Relaxed structures: Hf4C2SbTe

In Hf4C2SbTe, every Hf atom was replaced by Ti or Zr. Each began in the structure of Hf4C2SbTe, and the atoms and the lattice relaxed within its symmetry.

Hf4C2SbTe (P-6m2), relaxed in PBEsol (our DFT code):
{"group": "P-6m2", "cell": {"a": 3.431, "c": 13.347}, "sites": [["C", "2i", "2/3", "1/3", 0.2527], ["Hf", "2g", 0, 0, 0.3408], ["Hf", "2h", "1/3", "2/3", 0.1653], ["Sb", "1a", 0, 0, 0], ["Te", "1d", "1/3", "2/3", 0.5]]}

Hf4C2SbTe (P-6m2), relaxed in rev-vdW-DF2 (CP2K):
{"group": "P-6m2", "cell": {"a": 3.477, "c": 13.411}, "sites": [["C", "2i", "2/3", "1/3", 0.2532], ["Hf", "2g", 0, 0, 0.3403], ["Hf", "2h", "1/3", "2/3", 0.1665], ["Sb", "1a", 0, 0, 0], ["Te", "1d", "1/3", "2/3", 0.5]]}

Ti4C2SbTe (P-6m2), relaxed in PBEsol (our DFT code):
{"group": "P-6m2", "cell": {"a": 3.261, "c": 12.686}, "sites": [["C", "2i", "2/3", "1/3", 0.2539], ["Sb", "1a", 0, 0, 0], ["Te", "1d", "1/3", "2/3", 0.5], ["Ti", "2g", 0, 0, 0.3375], ["Ti", "2h", "1/3", "2/3", 0.1707]]}

Ti4C2SbTe (P-6m2), relaxed in rVV10 (Quantum ESPRESSO):
{"group": "P-6m2", "cell": {"a": 3.329, "c": 12.905}, "sites": [["C", "2i", "2/3", "1/3", 0.2534], ["Sb", "1a", 0, 0, 0], ["Te", "1d", "1/3", "2/3", 0.5], ["Ti", "2g", 0, 0, 0.3356], ["Ti", "2h", "1/3", "2/3", 0.1712]]}

Zr4C2SbTe (P-6m2), relaxed in PBEsol (our DFT code):
{"group": "P-6m2", "cell": {"a": 3.462, "c": 13.542}, "sites": [["C", "2i", "2/3", "1/3", 0.253], ["Sb", "1a", 0, 0, 0], ["Te", "1d", "1/3", "2/3", 0.5], ["Zr", "2g", 0, 0, 0.3419], ["Zr", "2h", "1/3", "2/3", 0.1651]]}

Zr4C2SbTe (P-6m2), relaxed in rVV10 (Quantum ESPRESSO):
{"group": "P-6m2", "cell": {"a": 3.536, "c": 13.723}, "sites": [["C", "2i", "2/3", "1/3", 0.2524], ["Sb", "1a", 0, 0, 0], ["Te", "1d", "1/3", "2/3", 0.5], ["Zr", "2g", 0, 0, 0.3404], ["Zr", "2h", "1/3", "2/3", 0.1649]]}

Zr4C2SbTe (P-6m2), relaxed in rev-vdW-DF2 (CP2K):
{"group": "P-6m2", "cell": {"a": 3.518, "c": 13.656}, "sites": [["C", "2i", "2/3", "1/3", 0.2533], ["Sb", "1a", 0, 0, 0], ["Te", "1d", "1/3", "2/3", 0.5], ["Zr", "2g", 0, 0, 0.3416], ["Zr", "2h", "1/3", "2/3", 0.1658]]}

Ti4C2SbTe (P-6m2), held on the lattice of Hf4C2SbTe, relaxed in r2SCAN (our DFT code):
{"group": "P-6m2", "cell": {"a": 3.476, "c": 13.349}, "sites": [["C", "2i", "2/3", "1/3", 0.2565], ["Sb", "1a", 0, 0, 0], ["Te", "1d", "1/3", "2/3", 0.5], ["Ti", "2g", 0, 0, 0.3353], ["Ti", "2h", "1/3", "2/3", 0.1788]]}

Ti4C2SbTe (P-6m2), held on the lattice of Hf4C2SbTe, relaxed in PBEsol (our DFT code):
{"group": "P-6m2", "cell": {"a": 3.431, "c": 13.347}, "sites": [["C", "2i", "2/3", "1/3", 0.2573], ["Sb", "1a", 0, 0, 0], ["Te", "1d", "1/3", "2/3", 0.5], ["Ti", "2g", 0, 0, 0.3358], ["Ti", "2h", "1/3", "2/3", 0.1804]]}

Ti4C2SbTe (P-6m2), held on the lattice of Hf4C2SbTe, relaxed in rVV10 (Quantum ESPRESSO):
{"group": "P-6m2", "cell": {"a": 3.506, "c": 13.528}, "sites": [["C", "2i", "2/3", "1/3", 0.2563], ["Sb", "1a", 0, 0, 0], ["Te", "1d", "1/3", "2/3", 0.5], ["Ti", "2g", 0, 0, 0.3337], ["Ti", "2h", "1/3", "2/3", 0.1803]]}
